Relaxed structures: SnGe6Si

One point defect at a time was put into SnGe6Si: Si vacancy; Ge vacancy (site 6 of 6); Sn interstitial. The perfect cell has 32 atoms. Its lattice was held, and the atoms relaxed.

A neutral Si vacancy in SnGe6Si (R3m), 32-atom cell, relaxed in r2SCAN:
{"group": "R3m", "cell": {"a": 8.155, "c": 39.957}, "sites": [["Ge", "3a", 0, 0, 0.0651], ["Ge", "3a", 0, 0, 0.2542], ["Ge", "3a", 0, 0, 0.5006], ["Ge", "3a", 0, 0, 0.5623], ["Ge", "3a", 0, 0, 0.751], ["Ge", "3a", 0, 0, 0.8139], ["Ge", "9b", 0.0026, 0.5013, 0.0644], ["Ge", "9b", 0.1667, 0.3334, 0.1472], ["Ge", "9b", 0.1668, 0.3335, 0.0853], ["Ge", "9b", 0.1674, 0.3349, 0.582], ["Ge", "9b", 0.1675, 0.335, 0.8342], ["Ge", "9b", 0.1694, 0.3387, 0.8965], ["Si", "9b", 0.0028, 0.5014, 0.3087], ["Sn", "3a", 0, 0, 0.9984], ["Sn", "9b", 0.0287, 0.5144, 0.997]]}

A neutral Si vacancy in SnGe6Si (R3m), 32-atom cell, relaxed in PBEsol:
{"group": "R3m", "cell": {"a": 8.147, "c": 39.918}, "sites": [["Ge", "3a", 0, 0, 0.0647], ["Ge", "3a", 0, 0, 0.2564], ["Ge", "3a", 0, 0, 0.5007], ["Ge", "3a", 0, 0, 0.5625], ["Ge", "3a", 0, 0, 0.7504], ["Ge", "3a", 0, 0, 0.8138], ["Ge", "9b", 0.0033, 0.5016, 0.0639], ["Ge", "9b", 0.1667, 0.3335, 0.1472], ["Ge", "9b", 0.1668, 0.3335, 0.0851], ["Ge", "9b", 0.1676, 0.3352, 0.8344], ["Ge", "9b", 0.1676, 0.3353, 0.5822], ["Ge", "9b", 0.1703, 0.3406, 0.8969], ["Si", "9b", 0.0054, 0.5027, 0.309], ["Sn", "3a", 0, 0, 0.998], ["Sn", "9b", 0.0386, 0.5193, 0.9963]]}

A neutral Ge vacancy (site 6 of 6) in SnGe6Si (R3m), 32-atom cell, relaxed in r2SCAN:
{"group": "R3m", "cell": {"a": 8.155, "c": 39.957}, "sites": [["Ge", "3a", 0, 0, 0.2484], ["Ge", "3a", 0, 0, 0.5014], ["Ge", "3a", 0, 0, 0.5641], ["Ge", "3a", 0, 0, 0.7516], ["Ge", "3a", 0, 0, 0.8132], ["Ge", "9b", 0.0003, 0.5001, 0.5617], ["Ge", "9b", 0.1667, 0.3334, 0.1458], ["Ge", "9b", 0.1668, 0.3336, 0.8331], ["Ge", "9b", 0.1683, 0.3365, 0.3966], ["Ge", "9b", 0.1692, 0.3383, 0.5832], ["Ge", "9b", 0.1715, 0.343, 0.0838], ["Si", "3a", 0, 0, 0.3085], ["Si", "9b", 0.1767, 0.3535, 0.6438], ["Sn", "3a", 0, 0, 0.0122], ["Sn", "9b", 0.169, 0.3381, 0.3304]]}

A neutral Ge vacancy (site 6 of 6) in SnGe6Si (R3m), 32-atom cell, relaxed in PBEsol:
{"group": "R3m", "cell": {"a": 8.147, "c": 39.918}, "sites": [["Ge", "3a", 0, 0, 0.2487], ["Ge", "3a", 0, 0, 0.4999], ["Ge", "3a", 0, 0, 0.5636], ["Ge", "3a", 0, 0, 0.7507], ["Ge", "3a", 0, 0, 0.8126], ["Ge", "9b", 0.0001, 0.5001, 0.5616], ["Ge", "9b", 0.0006, 0.5003, 0.0641], ["Ge", "9b", 0.0025, 0.5013, 0.8115], ["Ge", "9b", 0.0114, 0.5057, 0.7488], ["Ge", "9b", 0.1668, 0.3336, 0.8329], ["Ge", "9b", 0.1696, 0.3393, 0.5835], ["Si", "3a", 0, 0, 0.3087], ["Si", "9b", 0.1793, 0.3585, 0.6444], ["Sn", "3a", 0, 0, 0.0163], ["Sn", "9b", 0.1697, 0.3394, 0.3313]]}

A neutral Sn interstitial in SnGe6Si (R3m), 32-atom cell, relaxed in r2SCAN:
33
Lattice="-8.1546 0 0 4.0773 -7.0621 0 -4.0773 -2.354 13.3191" pbc="T T T"
Sn -0.539 -2.384 0.337
Si -2.167 -4.819 0.423
Ge -4.222 -7.207 2.543
Ge -0.12 -7.234 2.63
Ge -6.222 -3.717 2.595
Ge -2.153 -3.813 2.66
Ge 1.923 -6.051 3.413
Ge -4.189 -2.535 3.383
Ge -0.112 -2.51 3.36
Ge -2.187 -6.13 3.481
Ge -8.236 -2.394 5.811
Ge -6.254 -5.977 5.854
Ge -2.163 -5.985 5.885
Ge -4.186 -2.454 5.852
Ge -0.138 -4.737 6.54
Ge -4.208 -4.807 6.637
Ge -2.137 -1.273 6.612
Ge -6.209 -1.233 6.678
Ge -8.295 -4.651 8.949
Ge -6.228 -8.305 9.055
Ge -2.161 -8.143 9.131
Ge -4.233 -4.713 9.082
Ge -0.039 -6.992 9.739
Ge -6.258 -3.443 9.729
Ge -4.273 -7.056 9.938
Ge -2.192 -3.575 9.917
Sn -7.609 -5.857 12.036
Si -6.347 -3.595 12.071
Si -10.539 -3.619 12.327
Si -4.262 -7.234 12.361
Sn -8.248 -8.831 13.2
Sn -1.982 -6.23 13.24
Sn -8.369 -2.572 13.289

A neutral Sn interstitial in SnGe6Si (R3m), 32-atom cell, relaxed in PBEsol:
33
Lattice="-8.1472 0 0 4.0736 -7.0557 0 -4.0736 -2.3519 13.306" pbc="T T T"
Sn -0.539 -2.442 0.397
Si -2.136 -4.921 0.474
Ge -4.245 -7.173 2.467
Ge -0.134 -7.196 2.612
Ge -6.244 -3.693 2.568
Ge -2.16 -3.762 2.662
Ge -2.211 -6.105 3.445
Ge 1.91 -6.025 3.396
Ge -4.213 -2.504 3.362
Ge -0.117 -2.465 3.383
Ge -6.25 -5.968 5.845
Ge -8.223 -2.374 5.838
Ge -4.19 -2.445 5.835
Ge -2.172 -5.976 5.865
Ge -0.142 -4.733 6.529
Ge -4.209 -4.795 6.622
Ge -2.147 -1.268 6.61
Ge -6.192 -1.222 6.693
Ge -8.289 -4.682 8.955
Ge -6.233 -8.318 9.057
Ge -4.225 -4.704 9.07
Ge -2.172 -8.138 9.15
Ge -6.259 -3.459 9.726
Ge -0.042 -7.014 9.785
Ge -4.288 -7.042 9.917
Ge -2.175 -3.596 9.919
Sn -7.502 -5.841 12.061
Si -6.272 -3.524 12.089
Si -4.263 -7.201 12.333
Si -10.519 -3.668 12.326
Sn -8.273 -8.849 13.072
Sn -1.938 -6.255 13.199
Sn -8.366 -2.568 13.261
